Trigonal LaYCu2Se4 from first principles

This crystal was modelled from LaYCu2O4 (P-3m1) by replacing O by Se.

Method
The geometry is from r2SCAN (our DFT code, 500 eV cutoff) under symmetry constraints. Single-point runs followed with the hybrid HSE06 (VASP). Values from PBEsol (our DFT code) and the machine-learned potential SevenNet-0 follow a separate relaxation.

Computing times, on virtual CPUs of a shared AMD EPYC server
Method | k-points | One run
r2SCAN (our DFT code) | 7×7×2 | 48 s on 1 CPU
PBEsol (our DFT code) | 7×7×2 | 56 s on 1 CPU
r2SCAN+D3(BJ) (our DFT code) | 7×7×2 | 28 s on 1 CPU
r2SCANh (VASP) | 4×4×1 | not given
HSE06 (VASP) | 4×4×1 | not given
SevenNet-0 | n/a | under 1 s on 1 CPU
One run is the wall time to compute the 8-atom cell from scratch, at fixed geometry with those k-points, plus any analysis of its bands, orbitals and charges, which differs between methods.

Structure
The crystal is trigonal (P-3m1). Its primitive cell in extended XYZ format, in Å:
8
Lattice="4.3971 0 0 -2.1986 3.808 0 0 0 14.9304" pbc="T T T"
Se 0 2.539 1.579
Se 2.199 1.269 13.352
Se 0 2.539 6.051
Se 2.199 1.269 8.88
Cu 0 2.539 3.813
Cu 2.199 1.269 11.118
Y 0 0 7.465
La 0 0 0

La has 6 Se at 2.99 Å; Y has 6 Se at 2.91 Å.

Stability
At 0 K, r2SCAN finds a vibration that is very soft or unstable.

Properties
Property | r2SCAN | HSE06 | PBEsol | SevenNet-0
Band gap (eV) | 1.89 | 2.63 | 1.50 | n/a
Formation energy (eV/atom) | −1.320 | n/a | −1.051 | −1.110
Volume per atom (Å³) | 31.25 | n/a | 30.38 | 30.87
Harmonic-mean electron mass (m_e) | 0.737 | n/a | 0.710 | n/a
Harmonic-mean hole mass (m_e) | 0.63 | n/a | 0.56 | n/a
Long-wavelength refractive index | 2.33 | n/a | 2.49 | n/a
Highest TO phonon at Γ (cm⁻¹) | 326 | n/a | 333 | 338

In r2SCAN the gap is indirect; the valence edge is mainly Se p and Cu d; the conduction edge is mainly La d and Y d.